Computed properties of KRbPb2O3 (R-3m)

KRbPb2O3 was modelled from KNaSn2O3 (R-3m; itself made from K2Sn2O3 by substitution) by replacing Na by Rb, then replacing Sn by Pb.

Method
LDA: plane-wave DFT (VASP), gave the structure
HSE06@PBE: hybrid DFT (GPAW), at the LDA geometry
MACE-MPA-0: machine-learned potential, relaxed for itself

Computing times, on virtual CPUs of a shared server
Method | k-points | One run
LDA (VASP) | 5×5×5 | not given
MS2 (VASP) | 5×5×5 | not given
HSE06@PBE (GPAW) | 3×3×3 | 2.3 min on 2 CPUs
MACE-MPA-0 | n/a | under 1 s on 1 CPU
One run is the wall time to compute the 7-atom cell from scratch, at fixed geometry with those k-points, plus any analysis of its bands, orbitals and charges, which differs between methods.

A machine-learned potential finds that this structure, once disturbed, distorts and gains at least 23 meV per atom. Spin-orbit coupling is left out of the properties listed below, though the crystal holds Pb.

Properties
Property | Method and value
Band gap (eV) | LDA gives 1.37, HSE06@PBE gives 2.20
Formation energy (eV/atom) | LDA gives −1.446, MACE-MPA-0 gives −1.318
Volume per atom (Å³) | LDA gives 22.04, MACE-MPA-0 gives 26.02
Bulk modulus (GPa) | MACE-MPA-0 gives 17
Harmonic-mean electron mass (m_e) | LDA gives 0.285
Harmonic-mean hole mass (m_e) | LDA gives 0.25
Highest TO phonon at Γ (cm⁻¹) | LDA gives 669, MACE-MPA-0 gives 613

In LDA the gap is direct; the valence edge is mainly O p and Pb p; the conduction edge is mainly Pb p.

Stability
At 0 K, LDA finds it unstable, with imaginary vibration at the zone centre (down to 134i cm⁻¹).

Structure
{"space_group": "R-3m (No. 166, hexagonal axes)", "abc_angstrom": [6.154, 6.154, 14.113], "angles": [90, 90, 120], "sites": [["O", "9d", 0, 0.5, 0.5], ["Rb", "3a", 0, 0, 0], ["K", "3b", 0, 0, 0.5], ["Pb", "6c", 0, 0, 0.2495]]}

K has 6 O at 3.08 Å; Rb has 6 O at 2.95 Å; Pb has 3 O at 2.13 Å.